Relaxed structures: Mg5CdO6

One point defect at a time was put into Mg5CdO6: O vacancy (next to 2 Cd and 4 Mg); Mg vacancy (site 1 of 3); Mg vacancy (site 2 of 3). The perfect cell has 24 atoms. Its lattice was held, and the atoms relaxed.

Mg5CdO6 (C2/m), relaxed in PBEsol (VASP):
{"group": "C2/m", "cell": {"a": 15.87, "b": 3.038, "c": 5.287, "beta": 109.42}, "sites": [["Cd", "2d", 0, 0.5, 0.5], ["Mg", "2a", 0, 0, 0], ["Mg", "4i", 0.1684, 0, 0.5004], ["Mg", "4i", 0.1704, 0.5, 0.0064], ["O", "4i", 0.0871, 0.5, 0.2387], ["O", "4i", 0.0938, 0, 0.7774], ["O", "4i", 0.2485, 0.5, 0.7445]]}

A neutral O vacancy (next to 2 Cd and 4 Mg) in Mg5CdO6 (C2/m), 24-atom cell, relaxed in PBEsol (VASP):
23
Lattice="0 6.0755 0 1.7605 -3.0378 -4.985 -7.9348 -1.5189 -0.0044" pbc="T T T"
Mg -3.44 -3.087 -4.959
Mg -3.448 0.049 -4.952
Mg 1.597 -0.007 -4.875
O -5.19 -3.003 -3.893
O -5.205 -0.036 -3.904
O -0.178 3.041 -3.922
O -2.672 -1.514 -3.786
O -0.097 -0.003 -3.768
O -2.623 1.515 -3.737
Mg -4.318 1.518 -2.594
Mg -4.397 -1.513 -2.548
Mg -1.734 0 -2.483
Mg -1.754 3.042 -2.506
Cd -6.942 0.191 -2.321
Cd -6.939 2.843 -2.319
O -3.601 0.019 -1.324
O -3.575 3.025 -1.296
O -1.013 1.516 -1.19
O -1.027 4.559 -1.203
O -6.048 -1.52 -1.146
Mg -0.054 0.002 -0.005
Mg -2.7 1.524 -0.019
Mg -2.679 4.548 -0.009

A neutral Mg vacancy (site 1 of 3) in Mg5CdO6 (C2/m), 24-atom cell, spin-polarized, relaxed in PBEsol (VASP):
23
Lattice="0 6.0755 0 1.7605 -3.0378 -4.985 -7.9348 -1.5189 -0.0044" pbc="T T T"
Mg -3.381 -3.078 -4.947
Mg -3.397 0.035 -4.937
O -5.247 -3.039 -3.808
O -0.055 -0.123 -3.807
O -5.25 0 -3.815
O -0.059 3.164 -3.804
O -2.641 -1.519 -3.712
O -2.718 1.521 -3.647
Cd 0.828 1.516 -2.556
Mg -1.833 0.008 -2.477
Mg -4.422 1.502 -2.515
Cd -6.99 3.043 -2.466
Mg -1.834 3.032 -2.475
Mg -4.313 -1.508 -2.42
O -3.591 0.08 -1.328
O -3.593 2.958 -1.332
O -0.849 4.558 -1.257
O -0.955 1.516 -1.208
O -6.061 -1.518 -1.123
O -6.097 1.518 -1.119
Mg -2.721 1.521 -0.075
Mg -0.034 -0.007 -0.015
Mg -0.009 3.044 -0.006

A neutral Mg vacancy (site 2 of 3) in Mg5CdO6 (C2/m), 24-atom cell, spin-polarized, relaxed in PBEsol (VASP):
23
Lattice="0 6.0755 0 1.7605 -3.0378 -4.985 -7.9348 -1.5189 -0.0044" pbc="T T T"
Mg -3.526 -3.06 -4.952
Mg -3.514 0.019 -4.946
O -0.095 0.003 -3.89
O -0.236 3.035 -3.763
O -5.18 -2.947 -3.678
O -2.64 -1.507 -3.739
O -5.178 -0.087 -3.675
O -2.677 1.509 -3.745
Mg -4.331 -1.513 -2.473
Cd 0.88 -1.519 -2.493
Mg -1.754 0.004 -2.456
Mg -4.42 1.515 -2.534
Cd 0.88 1.519 -2.493
Mg -1.843 3.032 -2.517
O -0.997 1.606 -1.314
O -0.994 4.466 -1.311
O -5.939 -1.516 -1.226
O -3.497 0.009 -1.245
O -3.534 3.026 -1.25
O -6.079 1.515 -1.1
Mg -2.66 1.5 -0.044
Mg 0 3.038 0
Mg -2.649 4.579 -0.037
